LiTaO2 (P3m1)

This crystal was built from LiNbO2 (P63/mmc) by replacing Nb by Ta, then rearranging the Li and Ta atoms into a pattern of space group P3m1.

How was it computed?
We optimised the atoms and lattice with plane-wave r2SCAN in VASP, keeping the symmetry. For comparison we relaxed it with the machine-learned potential MACE-MPA-0.

Computing times, on virtual CPUs of a shared Intel Xeon server
Method | k-points | One run
r2SCAN (VASP) | 13×13×2 | 3.4 min on 4 CPUs
SCAN (VASP) | 13×13×2 | 23 min on 2 CPUs
MVS (VASP) | 13×13×2 | 37 min on 2 CPUs
MACE-MPA-0 | n/a | under 1 s on 1 CPU
One run is the wall time to compute the 16-atom cell from scratch, at fixed geometry with those k-points, plus any analysis of its bands, orbitals and charges, which differs between methods.

A machine-learned potential finds that this structure, once disturbed, distorts and gains at least 67 meV per atom. The density of states is a broadened average over interpolated bands, and can be 20% or more from the value at the Fermi level itself.

Where are the atoms?
Trigonal, P3m1 (No. 156), with a = 2.888 Å, c = 22.094 Å
Li 1a (0, 0, 0.0136), 1a (0, 0, 0.5066), 1a (0, 0, 0.2508), 1b (1/3, 2/3, 0.5926)
Ta 1a (0, 0, 0.7426), 1b (1/3, 2/3, 0.1299), 1c (2/3, 1/3, 0.3673), 1c (2/3, 1/3, 0.8926)
O 1b (1/3, 2/3, 0.3062), 1b (1/3, 2/3, 0.8310), 1c (2/3, 1/3, 0.1898), 1c (2/3, 1/3, 0.6833), 1c (2/3, 1/3, 0.0686), 1c (2/3, 1/3, 0.5492), 1b (1/3, 2/3, 0.4233), 1b (1/3, 2/3, 0.9527)

What is known of its stability?
At 0 K, MACE-MPA-0 finds it unstable, with imaginary vibration at the zone centre (down to 61i cm⁻¹). In r2SCAN another ordering, of space group P63/mmc, lies 314 meV/atom lower.

What does the calculation predict?
Method | Formation energy (eV/atom) | Volume per atom (Å³) | Density of states within 0.4 eV of E_F (states/eV per atom)
r2SCAN | −2.309 | 9.97 | 0.25
MACE-MPA-0 | −2.237 | 10.09 | n/a

It has no band gap in r2SCAN, and the states at the Fermi level are mainly Ta d and O p.